Relaxed structures: Ga2SeS

A uniaxial stress strained Ga2SeS along [1-100]. Positive strain is tensile. The atoms and the rest of the lattice relaxed, so that the only stress is the imposed one.

Ga2SeS (P63mc), relaxed in PBEsol+D3 (GPAW):
{"group": "P6_3mc", "cell": {"a": 3.659, "c": 15.446}, "sites": [["Ga", "2b", "1/3", "2/3", 0.169], ["Ga", "2b", "1/3", "2/3", 0.326], ["S", "2b", "1/3", "2/3", 0.6005], ["Se", "2b", "1/3", "2/3", 0.9045]]}

Ga2SeS (P63mc), relaxed in PBE+D3 (SIESTA):
{"group": "P6_3mc", "cell": {"a": 3.732, "c": 15.83}, "sites": [["Ga", "2b", "1/3", "2/3", 0.1696], ["Ga", "2b", "1/3", "2/3", 0.3251], ["S", "2b", "1/3", "2/3", 0.6031], ["Se", "2b", "1/3", "2/3", 0.9022]]}

Ga2SeS (P63mc), -2% uniaxial strain along [1-100], relaxed in PBE+D3(BJ) (VASP):
{"group": "Cmc2_1", "cell": {"a": 3.699, "b": 6.246, "c": 15.741}, "sites": [["Ga", "4a", 0, 0.3332, 0.675], ["Ga", "4a", 0, 0.3345, 0.8303], ["S", "4a", 0, 0.3298, 0.3979], ["Se", "4a", 0, 0.3302, 0.0968]]}

Ga2SeS (P63mc), -2% uniaxial strain along [1-100], relaxed in PBEsol+D3 (GPAW):
{"group": "Cmc2_1", "cell": {"a": 3.68, "b": 6.21, "c": 15.508}, "sites": [["Ga", "4a", 0, 0.3341, 0.6743], ["Ga", "4a", 0, 0.3352, 0.8307], ["S", "4a", 0, 0.3287, 0.3998], ["Se", "4a", 0, 0.3291, 0.0952]]}

Ga2SeS (P63mc), -2% uniaxial strain along [1-100], relaxed in PBE+D3 (SIESTA):
{"group": "Cmc2_1", "cell": {"a": 3.748, "b": 6.335, "c": 15.905}, "sites": [["Ga", "4a", 0, 0.3342, 0.6753], ["Ga", "4a", 0, 0.3353, 0.83], ["S", "4a", 0, 0.3292, 0.397], ["Se", "4a", 0, 0.3294, 0.0977]]}

Ga2SeS (P63mc), -1% uniaxial strain along [1-100], relaxed in PBE+D3(BJ) (VASP):
{"group": "Cmc2_1", "cell": {"a": 3.689, "b": 6.309, "c": 15.716}, "sites": [["Ga", "4a", 0, 0.3333, 0.6749], ["Ga", "4a", 0, 0.3339, 0.8304], ["S", "4a", 0, 0.3316, 0.3977], ["Se", "4a", 0, 0.3318, 0.097]]}

Ga2SeS (P63mc), -1% uniaxial strain along [1-100], relaxed in PBEsol+D3 (GPAW):
{"group": "Cmc2_1", "cell": {"a": 3.669, "b": 6.273, "c": 15.479}, "sites": [["Ga", "4a", 0, 0.3336, 0.6742], ["Ga", "4a", 0, 0.3342, 0.8308], ["S", "4a", 0, 0.3311, 0.3996], ["Se", "4a", 0, 0.3314, 0.0954]]}

Ga2SeS (P63mc), -1% uniaxial strain along [1-100], relaxed in PBE+D3 (SIESTA):
{"group": "Cmc2_1", "cell": {"a": 3.74, "b": 6.4, "c": 15.871}, "sites": [["Ga", "4a", 0, 0.3336, 0.6751], ["Ga", "4a", 0, 0.3343, 0.8302], ["S", "4a", 0, 0.3314, 0.3969], ["Se", "4a", 0, 0.3315, 0.0978]]}

Ga2SeS (P63mc), +1% uniaxial strain along [1-100], relaxed in PBE+D3(BJ) (VASP):
{"group": "Cmc2_1", "cell": {"a": 3.671, "b": 6.437, "c": 15.647}, "sites": [["Ga", "4a", 0, 0.3328, 0.3308], ["Ga", "4a", 0, 0.3333, 0.1745], ["S", "4a", 0, 0.3349, 0.8975], ["Se", "4a", 0, 0.3347, 0.5971]]}

Ga2SeS (P63mc), +1% uniaxial strain along [1-100], relaxed in PBEsol+D3 (GPAW):
{"group": "Cmc2_1", "cell": {"a": 3.65, "b": 6.4, "c": 15.412}, "sites": [["Ga", "4a", 0, 0.3328, 0.3312], ["Ga", "4a", 0, 0.3333, 0.1738], ["S", "4a", 0, 0.335, 0.8994], ["Se", "4a", 0, 0.3348, 0.5956]]}

Ga2SeS (P63mc), +1% uniaxial strain along [1-100], relaxed in PBE+D3 (SIESTA):
{"group": "Cmc2_1", "cell": {"a": 3.723, "b": 6.529, "c": 15.791}, "sites": [["Ga", "4a", 0, 0.3323, 0.3306], ["Ga", "4a", 0, 0.3329, 0.1747], ["S", "4a", 0, 0.3354, 0.8968], ["Se", "4a", 0, 0.3353, 0.5979]]}

Ga2SeS (P63mc), +2% uniaxial strain along [1-100], relaxed in PBE+D3(BJ) (VASP):
{"group": "Cmc2_1", "cell": {"a": 3.664, "b": 6.5, "c": 15.613}, "sites": [["Ga", "4a", 0, 0.3316, 0.331], ["Ga", "4a", 0, 0.3327, 0.1743], ["S", "4a", 0, 0.3369, 0.8975], ["Se", "4a", 0, 0.3367, 0.5972]]}

Ga2SeS (P63mc), +2% uniaxial strain along [1-100], relaxed in PBEsol+D3 (GPAW):
{"group": "Cmc2_1", "cell": {"a": 3.641, "b": 6.463, "c": 15.374}, "sites": [["Ga", "4a", 0, 0.3309, 0.3314], ["Ga", "4a", 0, 0.332, 0.1736], ["S", "4a", 0, 0.338, 0.8993], ["Se", "4a", 0, 0.3376, 0.5957]]}

Ga2SeS (P63mc), +2% uniaxial strain along [1-100], relaxed in PBE+D3 (SIESTA):
{"group": "Cmc2_1", "cell": {"a": 3.717, "b": 6.594, "c": 15.752}, "sites": [["Ga", "4a", 0, 0.3316, 0.3309], ["Ga", "4a", 0, 0.3326, 0.1745], ["S", "4a", 0, 0.3369, 0.8967], ["Se", "4a", 0, 0.3368, 0.5979]]}

Ga2SeS (P63mc), +2% uniaxial strain along [1-100], other dimensions held, relaxed in PBE+D3(BJ) (VASP):
{"group": "Cmc2_1", "cell": {"a": 3.679, "b": 6.5, "c": 15.679}, "sites": [["Ga", "4a", 0, 0.3323, 0.3307], ["Ga", "4a", 0, 0.3333, 0.1746], ["S", "4a", 0, 0.3359, 0.8968], ["Se", "4a", 0, 0.3355, 0.5979]]}

Ga2SeS (P63mc), +2% uniaxial strain along [1-100], other dimensions held, relaxed in PBEsol+D3 (GPAW):
{"group": "Cmc2_1", "cell": {"a": 3.658, "b": 6.463, "c": 15.45}, "sites": [["Ga", "4a", 0, 0.3315, 0.3311], ["Ga", "4a", 0, 0.3324, 0.1739], ["S", "4a", 0, 0.337, 0.8985], ["Se", "4a", 0, 0.3366, 0.5965]]}

Ga2SeS (P63mc), +2% uniaxial strain along [1-100], other dimensions held, relaxed in PBE+D3 (SIESTA):
{"group": "Cmc2_1", "cell": {"a": 3.732, "b": 6.594, "c": 15.832}, "sites": [["Ga", "4a", 0, 0.3318, 0.3305], ["Ga", "4a", 0, 0.3326, 0.1748], ["S", "4a", 0, 0.3363, 0.896], ["Se", "4a", 0, 0.3363, 0.5988]]}
